Tetragonal PtRhAl2 from first principles

PtRhAl2 was built from PtNiAl2 (I-4m2) by replacing Ni by Rh.

We optimised the atoms and lattice with plane-wave r2SCAN in our DFT code, keeping the symmetry. For comparison we relaxed it with PBEsol (our DFT code).

Computing times, on virtual CPUs of a shared AMD EPYC server
Method | k-points | One run
r2SCAN (our DFT code) | 11×11×11 | 48 s on 1 CPU
PBEsol (our DFT code) | 11×11×11 | 34 s on 1 CPU
r2SCAN+rVV10 (our DFT code) | 11×11×11 | 24 s on 1 CPU
MS-PBEl (VASP) | 11×11×11 | not given
HSE06 (our DFT code) | 9×9×9 | 42 s on 4 CPUs
RPA@r2SCAN (VASP) | n/a | not given
PBEsol+DMFT (w2dynamics) | 16×16×16 | not given
One run is the wall time to compute the 4-atom cell from scratch, at fixed geometry with those k-points, plus any analysis of its bands, orbitals and charges, which differs between methods. The RPA's time for a cell covers about twenty starts of its program, on the primitive cell and several k-meshes, which count as one run. DMFT's k-points and times are for primitive cells, which can have fewer atoms, and one run covers its bands and all the iterations of its loop.

A machine-learned potential finds that this structure, once disturbed, distorts and gains at least 137 meV per atom. The plasma energy is the unscreened one, from the bands' slopes on the Fermi surface, which was sampled on a fine grid of its own, and not on the k-mesh. It is not the plasmon's energy, which is shifted by transitions between bands. Among metals that have been measured, Drude fits to optical data mostly come within 10% of such values for simple and noble metals. They are up to about 40% lower for transition metals and their compounds, and lower still for strongly correlated ones. The mean over directions is a root mean square. Spin-orbit coupling can matter with Pt: in tests on metals with 5d elements, it lowered the plasma energy by 5% typically and 17% at most. The product ρλ of resistivity and mean free path follows from the Fermi surface alone, which was sampled on a fine grid of its own, and not on the k-mesh. It assumes one mean free path λ for all electrons, and gives neither ρ nor λ by itself. The smaller it is, the less resistivity a thin film's or wire's surfaces add. As a guide to real films it is rough: among metals that have been measured, fits to resistivity against thickness match it for some, and are larger for most, at times tenfold. The mean over directions is a harmonic one. Spin-orbit coupling can matter with Pt: in tests on W and Pt, it raised ρλ by 10 to 25%.

data_PtRhAl2
_symmetry_space_group_name_H-M 'I-4m2'
_symmetry_Int_Tables_number 119
_cell_length_a 3.623
_cell_length_b 3.623
_cell_length_c 8.58
_cell_angle_alpha 90
_cell_angle_beta 90
_cell_angle_gamma 90
loop_
_atom_site_label
_atom_site_fract_x
_atom_site_fract_y
_atom_site_fract_z
Al1 0 0 0.5
Al2 0.5 0 0.25
Rh1 0 0 0
Pt1 0 0.5 0.25

At 0 K, PBEsol finds no imaginary vibration at the zone centre, though the machine-learned potential SevenNet-l3i5 finds almost no stiffness against one strain. The RPA's numerical error is about 5 meV per atom in a crystal with a clear gap and 15 in one without, or at times three times that, so it doesn't resolve smaller differences. In RPA@r2SCAN (VASP), at the r2SCAN geometry, this crystal's formation energy from the elements is −0.859 eV/atom.

Method | Formation energy (eV/atom) | Volume per atom (Å³) | Drude plasma energy (mean over directions), in eV | Resistivity times mean free path, ρλ (mean over directions), in 10⁻¹⁶ Ω m²
r2SCAN | −0.912 | 14.07 | 5.55 | 10.9
PBEsol | −0.860 | 13.99 | 5.42 | 10.7

It has no band gap in r2SCAN. It has none in HSE06 either. Dynamical mean-field theory (PBEsol+DMFT in w2dynamics; U = 4.5 eV and J = 0.67 eV on Rh d) describes the paramagnet at 600 K. Such results depend on U and J. The paramagnet is a Fermi liquid. It has a mass enhancement of 1.1 and no large unscreened d moment.